Crystal record: Cs2Ag3H5 (C2/m)

This crystal was modelled from K2Na3H5 (C2/m) by replacing K by Cs, then replacing Na by Ag.

r2SCAN: meta-GGA DFT (our DFT code), gave the structure
HSE06: hybrid DFT (our DFT code), at the r2SCAN geometry
PBEsol: plane-wave DFT (our DFT code), relaxed for itself

Computing times, on virtual CPUs of a shared AMD EPYC server
Method | k-points | One run
r2SCAN (our DFT code) | 7×7×7 | 1.7 min on 1 CPU
PBEsol (our DFT code) | 7×7×7 | 75 s on 1 CPU
r2SCAN+D4 (our DFT code) | 7×7×7 | 62 s on 1 CPU
mTASK (VASP) | 7×7×7 | not given
HSE06 (our DFT code) | 4×4×4 | 53 s on 2 CPUs
DD-r2SCANH (our DFT code) | 4×4×4 | 1.7 min on 2 CPUs
One run is the wall time to compute the 10-atom cell from scratch, at fixed geometry with those k-points, plus any analysis of its bands, orbitals and charges, which differs between methods. One run of DD-r2SCANH (our DFT code) leaves out the run for its permittivity.

An atom moved by 1.4 Å as the cell relaxed, so its bonds may not be those that it was built with. The cell's proportions changed by 37% as it relaxed. A machine-learned potential finds that this structure, once disturbed, distorts and gains at least 76 meV per atom.

data_Cs2Ag3H5
_symmetry_space_group_name_H-M 'C2/m'
_symmetry_Int_Tables_number 12
_cell_length_a 14.005
_cell_length_b 3.816
_cell_length_c 7.922
_cell_angle_alpha 90
_cell_angle_beta 115.06
_cell_angle_gamma 90
loop_
_atom_site_label
_atom_site_fract_x
_atom_site_fract_y
_atom_site_fract_z
H1 0 0.5 0.5
H2 0.0686 0 0.2523
H3 0.3665 0 0.0886
Ag1 0 0 0
Ag2 0.4974 0 0.2644
Cs1 0.2132 0 0.7078

Property | r2SCAN | HSE06 | PBEsol
Band gap (eV) | 1.49 | 2.02 | 1.01
Formation energy (eV/atom) | 0.012 | n/a | 0.015
Volume per atom (Å³) | 19.17 | n/a | 18.14
Harmonic-mean electron mass (m_e) | n/a | n/a | 0.879
Harmonic-mean hole mass (m_e) | 1.26 | n/a | 0.92

In r2SCAN the gap is indirect; the valence edge is mainly H s and Ag d. The hybrid DD-r2SCANH in our DFT code disagrees on the band gap, giving 2.61 eV. The machine-learned potential MACE-MPA-0 has no result, as it relaxes the parent to another structure.

At 0 K, r2SCAN finds it unstable, with imaginary vibration at the zone centre (down to 179i cm⁻¹).